GdPdSn2 (P4/nmm)

GdPdSn2 was built from GdPdSb2 (P4/nmm) by replacing Sb by Sn.

How was it computed?
We optimised the atoms and lattice with plane-wave PBEsol in VASP, keeping the symmetry. We then ran r2SCAN (VASP) on the result. For comparison we relaxed it with the machine-learned potential MACE-MPA-0.

Computing times, on virtual CPUs of a shared AMD EPYC server
Method | k-points | One run
PBEsol (VASP) | 8×8×4 | 8.7 min on 16 CPUs
r2SCAN (VASP) | 8×8×4 | 13 min on 6 CPUs
MACE-MPA-0 | n/a | under 1 s on 1 CPU
One run is the wall time to compute the 8-atom cell from scratch, at fixed geometry with those k-points, plus any analysis of its bands, orbitals and charges, which differs between methods.

PBEsol: Without U the 4f levels lie too near the Fermi level. r2SCAN: Without U the 4f levels lie too near the Fermi level. The density of states is a broadened average over interpolated bands, and can be 20% or more from the value at the Fermi level itself. The spins were started parallel, and another order may lie lower.

Where are the atoms?
The crystal is tetragonal (P4/nmm). Its primitive cell in fractional coordinates:
a, b, c = 4.411, 4.411, 9.275 Å; α, β, γ = 90°, 90°, 90°
Pd 0 0 0
Pd 0.5 0.5 0
Sn 0 0 0.5
Sn 0.5 0.5 0.5
Sn 0.5 0 0.8247
Sn 0 0.5 0.1753
Gd 0.5 0 0.2332
Gd 0 0.5 0.7668

What does the calculation predict?
Property | PBEsol | MACE-MPA-0 | r2SCAN
Formation energy (eV/atom) | −0.733 | −0.678 | n/a
Spin moment per atom (μB) | 1.77 | n/a | 1.79
Volume per atom (Å³) | 22.56 | 23.80 | n/a
Bulk modulus (GPa) | n/a | 53 | n/a
Density of states at E_F (states/eV per atom) | 0.60 | n/a | 0.50

It has no band gap in PBEsol.

What is known of its stability?
At 0 K, MACE-MPA-0 finds no imaginary vibration in a supercell of 32 atoms.